Relaxed structures: Mg2Zn3Te5

One point defect at a time was put into Mg2Zn3Te5: Zn-on-Mg antisite; Zn vacancy (site 1 of 2). The perfect cell has 30 atoms. Its lattice was held, and the atoms relaxed.

Mg2Zn3Te5 (I-4m2), relaxed in r2SCAN:
{"group": "I-4m2", "cell": {"a": 4.409, "c": 31.504}, "sites": [["Mg", "4e", 0, 0, 0.1013], ["Te", "2d", 0, 0.5, 0.75], ["Te", "4f", 0, 0.5, 0.155], ["Te", "4f", 0, 0.5, 0.5476], ["Zn", "2b", 0, 0, 0.5], ["Zn", "4e", 0, 0, 0.2975]]}

Mg2Zn3Te5 (I-4m2), relaxed in PBEsol:
{"group": "I-4m2", "cell": {"a": 4.375, "c": 31.364}, "sites": [["Mg", "4e", 0, 0, 0.3986], ["Te", "2c", 0, 0.5, 0.25], ["Te", "4f", 0, 0.5, 0.0473], ["Te", "4f", 0, 0.5, 0.6555], ["Zn", "2a", 0, 0, 0], ["Zn", "4e", 0, 0, 0.2028]]}

A neutral Zn-on-Mg antisite in Mg2Zn3Te5 (I-4m2), 30-atom cell, relaxed in r2SCAN:
30
Lattice="4.4085 4.4085 0 8.8171 -4.4085 0 -2.2043 -2.2043 -15.7519" pbc="T T T"
Zn 2.204 -2.204 -15.687
Zn 6.598 -2.182 -15.718
Zn 2.219 2.182 -15.718
Te -0.002 -2.284 -14.175
Te 8.817 -2.204 -14.238
Te 4.41 -2.125 -14.175
Mg 4.394 -4.393 -12.56
Mg 0.015 -0.015 -12.56
Zn 4.409 0 -12.562
Te 6.613 -4.409 -10.882
Te 2.284 0.001 -10.947
Te 6.533 -0.001 -10.947
Zn 2.204 -2.204 -9.434
Zn 6.594 -2.189 -9.405
Zn 2.224 2.189 -9.405
Te 4.395 -2.209 -7.9
Te 8.817 -2.204 -7.916
Te 4.422 2.209 -7.9
Zn 8.814 -4.402 -6.397
Zn 4.409 0 -6.394
Zn 8.82 -0.006 -6.397
Te 2.201 0.005 -4.884
Te 6.617 -0.005 -4.884
Te 11.021 0 -4.884
Mg 6.621 -2.207 -3.175
Mg 11.013 -2.201 -3.175
Mg 6.613 2.204 -3.18
Te 4.414 -2.188 -1.477
Te 8.817 -2.204 -1.456
Te 4.403 2.188 -1.477

A neutral Zn-on-Mg antisite in Mg2Zn3Te5 (I-4m2), 30-atom cell, relaxed in PBEsol:
30
Lattice="4.3753 4.3753 0 8.7506 -4.3753 0 -2.1877 -2.1877 -15.682" pbc="T T T"
Zn 2.188 -2.188 -15.61
Zn 6.545 -2.164 -15.645
Zn 2.206 2.164 -15.645
Te 8.751 -2.188 -14.185
Te -0.002 -2.274 -14.112
Te 4.377 -2.101 -14.112
Mg 4.362 -4.361 -12.501
Mg 0.014 -0.014 -12.501
Zn 4.375 0 -12.502
Te 2.275 0.001 -10.891
Te 6.476 -0.001 -10.891
Te 6.563 -4.375 -10.816
Zn 2.188 -2.188 -9.392
Zn 6.543 -2.168 -9.359
Zn 2.208 2.168 -9.359
Te 4.361 -2.193 -7.867
Te 8.751 -2.188 -7.885
Te 4.39 2.193 -7.867
Zn 8.747 -4.369 -6.378
Zn 4.375 0 -6.374
Zn 8.754 -0.007 -6.378
Te 2.183 0.006 -4.88
Te 6.567 -0.006 -4.88
Te 10.938 0 -4.88
Mg 6.573 -2.192 -3.162
Mg 10.928 -2.184 -3.162
Mg 6.563 2.188 -3.169
Te 4.381 -2.169 -1.458
Te 4.37 2.169 -1.458
Te 8.751 -2.188 -1.434

A neutral Zn vacancy (site 1 of 2) in Mg2Zn3Te5 (I-4m2), 30-atom cell, relaxed in r2SCAN:
29
Lattice="4.4085 4.4085 0 8.8171 -4.4085 0 -2.2043 -2.2043 -15.7519" pbc="T T T"
Te -0.001 -2.203 -14.252
Te 4.41 -2.205 -14.252
Te 8.817 -2.204 -14.252
Mg 4.402 -4.409 -12.545
Mg 0.007 0.001 -12.545
Mg 4.409 0 -12.543
Te 6.613 -4.409 -10.838
Te 2.205 -0.004 -10.83
Te 6.612 0.004 -10.83
Zn 2.204 -2.204 -9.263
Zn 6.567 -2.203 -9.312
Zn 2.25 2.203 -9.312
Te 8.817 -2.204 -7.873
Te 4.41 -2.18 -7.798
Te 4.407 2.18 -7.798
Zn 0.031 -0.017 -6.353
Zn 8.786 0.017 -6.353
Te 2.275 0.004 -4.997
Te 6.543 -0.004 -4.997
Te 11.021 0 -4.878
Mg 6.613 2.204 -3.308
Mg 6.614 -2.139 -3.242
Mg 2.203 2.139 -3.242
Te 4.397 -2.201 -1.531
Te 8.817 -2.204 -1.515
Te 4.42 2.201 -1.531
Zn 4.409 0 -0.026
Zn 8.819 0.007 -0.024
Zn 4.406 4.401 -0.024

A neutral Zn vacancy (site 1 of 2) in Mg2Zn3Te5 (I-4m2), 30-atom cell, relaxed in PBEsol:
29
Lattice="4.3753 4.3753 0 8.7506 -4.3753 0 -2.1877 -2.1877 -15.682" pbc="T T T"
Te -0.002 -2.188 -14.203
Te 4.377 -2.187 -14.203
Te 8.751 -2.188 -14.198
Mg 4.373 -4.373 -12.478
Mg 0.002 -0.002 -12.478
Mg 4.375 0 -12.474
Te 6.563 -4.375 -10.747
Te 2.184 -0.011 -10.744
Te 6.567 0.011 -10.744
Zn 2.188 -2.188 -9.183
Zn 6.511 -2.183 -9.242
Zn 2.24 2.183 -9.242
Te 8.751 -2.188 -7.819
Te 4.377 -2.111 -7.714
Te 4.373 2.111 -7.714
Zn 0.039 -0.026 -6.321
Zn 8.712 0.026 -6.321
Te 2.338 -0.005 -5.069
Te 6.413 0.005 -5.069
Te 10.938 0 -4.864
Mg 6.571 -2.086 -3.252
Mg 2.18 2.086 -3.252
Mg 6.563 2.188 -3.337
Te 4.36 -2.184 -1.538
Te 8.751 -2.188 -1.504
Te 4.39 2.184 -1.538
Zn 4.375 0 -0.039
Zn 8.757 0.014 -0.031
Zn 4.369 4.361 -0.031
